Ti2SiGe (P-6m2)

The starting structure is that of NiSi (Pnma), with Ni replaced by Ti and half of the Si replaced by Ge in one ordered arrangement.

Method
The geometry is from PBEsol (VASP, 500 eV cutoff) under symmetry constraints. Single-point runs followed with rSCAN (GPAW). Values from the machine-learned potential PET-OMat-S follow a separate relaxation.

Computing times, on virtual CPUs of a shared server
Method | k-points | One run
PBEsol (VASP) | 6×12×12 | not given
rSCAN (GPAW) | 6×12×12 | 5.6 min on 6 CPUs
PET-OMat-S | n/a | under 1 s on 1 CPU
One run is the wall time to compute the 4-atom cell from scratch, at fixed geometry with those k-points, plus any analysis of its bands, orbitals and charges, which differs between methods.

The density of states is a broadened average over interpolated bands, and can be 20% or more from the value at the Fermi level itself. PBEsol: This metal's shear constants change too much with the k-mesh or smearing to give. A review of the runs doubts the density of states, as the average over energy may be far from the value at the Fermi level itself, and can even change the other way.

Properties
Property | Method and value
Formation energy (eV/atom) | PBEsol gives −0.437, PET-OMat-S gives −0.396
Bulk modulus (GPa) | PBEsol gives 117, PET-OMat-S gives 99
Density of states within 0.4 eV of E_F (states/eV per atom) | PBEsol gives 0.59, rSCAN gives 0.45

Stability
At 0 K, PBEsol finds no imaginary vibration at the zone centre.

Structure
The crystal is hexagonal (P-6m2). Its primitive cell in fractional coordinates:
a, b, c = 6.466, 3.476, 3.476 Å; α, β, γ = 60°, 90°, 90°
Si 0.5 0.0833 0.0833
Ti 0.7448 0.75 0.75
Ti 0.2552 0.75 0.75
Ge 0 0.4167 0.4167